Relaxed structures: BiSbSeTe2

A uniaxial stress strained a sheet of BiSbSeTe2 in its plane, at right angles to a shortest lattice vector. Positive strain is tensile. The atoms and the rest of the lattice relaxed, so that the only stress is the imposed one.

A sheet of BiSbSeTe2, relaxed in PBE+D3(BJ) (VASP):
10
Lattice="7.3183 0 0 0 4.2146 0 0 0 20.1873" pbc="T T F"
Te 4.954 0 6.483
Te 1.148 2.107 6.535
Sb 7.303 0 8.293
Bi 3.665 2.107 8.259
Se 2.439 0 10.094
Se 6.098 2.107 10.094
Sb 4.893 0 11.895
Bi 1.212 2.107 11.929
Te 7.242 0 13.704
Te 3.729 2.107 13.653

A sheet of BiSbSeTe2, +1.5% uniaxial strain in its plane, at right angles to a shortest lattice vector, relaxed in r2SCAN (VASP):
10
Lattice="7.5097 0 0 0 4.2465 0 0 0 20.1873" pbc="T T F"
Te 5.107 0 6.524
Te 1.213 2.123 6.563
Sb 7.506 0 8.274
Bi 3.779 2.123 8.269
Se 2.502 0 10.094
Se 6.257 2.123 10.094
Sb 5.009 0 11.913
Bi 1.226 2.123 11.918
Te 3.792 2.123 13.624
Te 7.408 0 13.663

A sheet of BiSbSeTe2, +1.5% uniaxial strain in its plane, at right angles to a shortest lattice vector, relaxed in PBEsol (GPAW):
10
Lattice="7.4054 0 0 0 4.1868 0 0 0 20.1873" pbc="T T F"
Te 5.053 0 6.541
Te 1.184 2.093 6.59
Sb 0.001 0 8.32
Bi 3.725 2.093 8.279
Se 2.468 0 10.094
Se 6.17 2.093 10.094
Sb 4.934 0 11.867
Bi 1.211 2.093 11.908
Te 7.287 0 13.647
Te 3.752 2.093 13.597

A sheet of BiSbSeTe2, +3% uniaxial strain in its plane, at right angles to a shortest lattice vector, relaxed in r2SCAN (VASP):
10
Lattice="7.6207 0 0 0 4.2349 0 0 0 20.1873" pbc="T T F"
Te 5.212 0 6.549
Te 1.255 2.117 6.586
Sb 0.01 0 8.286
Bi 3.849 2.117 8.281
Se 2.539 0 10.094
Se 6.35 2.117 10.094
Sb 5.069 0 11.902
Bi 1.23 2.117 11.906
Te 7.488 0 13.639
Te 3.824 2.117 13.602

A sheet of BiSbSeTe2, +3% uniaxial strain in its plane, at right angles to a shortest lattice vector, relaxed in PBEsol (GPAW):
10
Lattice="7.5148 0 0 0 4.1742 0 0 0 20.1873" pbc="T T F"
Te 5.16 0 6.565
Te 1.228 2.087 6.613
Sb 0.017 0 8.333
Bi 3.796 2.087 8.292
Se 2.504 0 10.094
Se 6.262 2.087 10.094
Sb 4.991 0 11.854
Bi 1.213 2.087 11.896
Te 7.364 0 13.622
Te 3.78 2.087 13.574

A sheet of BiSbSeTe2, +4.5% uniaxial strain in its plane, at right angles to a shortest lattice vector, relaxed in r2SCAN (VASP):
10
Lattice="7.7316 0 0 0 4.2243 0 0 0 20.1873" pbc="T T F"
Te 5.314 0 6.573
Te 1.295 2.112 6.607
Sb 0.022 0 8.296
Bi 3.919 2.112 8.293
Se 2.576 0 10.094
Se 6.442 2.112 10.094
Sb 5.131 0 11.891
Bi 1.234 2.112 11.894
Te 7.571 0 13.615
Te 3.857 2.112 13.58

A sheet of BiSbSeTe2, +4.5% uniaxial strain in its plane, at right angles to a shortest lattice vector, relaxed in PBEsol (GPAW):
10
Lattice="7.6243 0 0 0 4.163 0 0 0 20.1873" pbc="T T F"
Te 5.263 0 6.591
Te 1.27 2.081 6.636
Sb 0.032 0 8.345
Bi 3.866 2.081 8.304
Se 2.541 0 10.094
Se 6.353 2.081 10.094
Sb 5.05 0 11.842
Bi 1.215 2.081 11.883
Te 7.442 0 13.596
Te 3.811 2.081 13.552

A sheet of BiSbSeTe2, +4.5% uniaxial strain in its plane, at right angles to a shortest lattice vector, relaxed in PBE+D3(BJ) (VASP):
10
Lattice="7.6473 0 0 0 4.177 0 0 0 20.1873" pbc="T T F"
Te 5.273 0 6.556
Te 1.281 2.088 6.601
Sb 0.031 0 8.33
Bi 3.878 2.088 8.292
Se 2.548 0 10.094
Se 6.372 2.088 10.094
Sb 5.066 0 11.857
Bi 1.219 2.088 11.895
Te 7.471 0 13.632
Te 3.816 2.088 13.586

A sheet of BiSbSeTe2, +4.5% uniaxial strain in its plane, at right angles to a shortest lattice vector, other dimensions held, relaxed in r2SCAN (VASP):
10
Lattice="7.7316 0 0 0 4.2602 0 0 0 20.1873" pbc="T T F"
Te 5.3 0 6.587
Te 1.281 2.13 6.622
Sb 0.013 0 8.304
Bi 3.91 2.13 8.3
Se 2.576 0 10.094
Se 6.442 2.13 10.094
Sb 5.139 0 11.883
Bi 1.243 2.13 11.887
Te 7.585 0 13.6
Te 3.871 2.13 13.565

A sheet of BiSbSeTe2, +4.5% uniaxial strain in its plane, at right angles to a shortest lattice vector, other dimensions held, relaxed in PBEsol (GPAW):
10
Lattice="7.6243 0 0 0 4.201 0 0 0 20.1873" pbc="T T F"
Te 5.248 0 6.608
Te 1.255 2.101 6.653
Bi 3.857 2.101 8.313
Sb 0.023 0 8.354
Se 2.541 0 10.094
Se 6.353 2.101 10.094
Sb 5.059 0 11.833
Bi 1.224 2.101 11.874
Te 3.826 2.101 13.535
Te 7.458 0 13.579
